Crystal record: La2Cu4GeSbP2 (I212121)

La2Cu4GeSbP2 was built from La2Ni4GeSb3 (P-4m2) by replacing Ni by Cu, then replacing 66.7% of the Sb by P in an ordered pattern.

How was it computed?
r2SCAN: meta-GGA DFT, gave the structure
HSE06: hybrid DFT, relaxed for itself
PBEsol: plane-wave DFT, relaxed for itself
MACE-MPA-0: machine-learned potential, relaxed for itself

Computing times, on virtual CPUs of a shared AMD EPYC server
Method | k-points | One run
r2SCAN | 5×5×5 | 2.8 min on 2 CPUs
PBEsol | 5×5×5 | 3.3 min on 1 CPU
r2SCAN+SOC | 5×5×5 | 2.6 min on 6 CPUs
HSE06 | 5×5×5 | 2.1 min on 16 CPUs
MACE-MPA-0 | n/a | under 1 s on 1 CPU
One run is the wall time to compute the 20-atom cell from scratch, at fixed geometry with those k-points, plus any analysis of its bands, orbitals and charges, which differs between methods.

The formation energy's elemental references include orthorhombic P. HSE06 tends to make a metal's bands too wide and its moments too large, so a GGA is often nearer to measurement. The density of states is a broadened average over interpolated bands, and can be 20% or more from the value at the Fermi level itself.

What does the calculation predict?
Method | Formation energy (eV/atom) | Volume per atom (Å³) | Density of states within 0.4 eV of E_F (states/eV per atom)
r2SCAN | −0.712 | 18.34 | 0.20
HSE06 | −0.741 | 18.46 | 0.13
PBEsol | −0.686 | 17.72 | 0.23
MACE-MPA-0 | −0.653 | 18.54 | n/a

It has no band gap in r2SCAN. It has none in HSE06 either.

What is known of its stability?
At 0 K, MACE-MPA-0 finds a vibration that is very soft or unstable.

Where are the atoms?
data_La2Cu4GeSbP2
_symmetry_space_group_name_H-M 'I212121'
_symmetry_Int_Tables_number 24
_cell_length_a 6.083
_cell_length_b 6.117
_cell_length_c 19.717
_cell_angle_alpha 90
_cell_angle_beta 90
_cell_angle_gamma 90
loop_
_atom_site_label
_atom_site_fract_x
_atom_site_fract_y
_atom_site_fract_z
Cu1 0.25 0.4548 0
Cu2 0.25 0.0452 0
Cu3 0 0.25 0.1878
Cu4 0 0.25 0.6963
Ge1 0.2404 0 0.25
P1 0.7575 0 0.25
P2 0 0.25 0.0703
Sb1 0 0.25 0.5644
La1 0 0.25 0.3745
La2 0 0.25 0.8671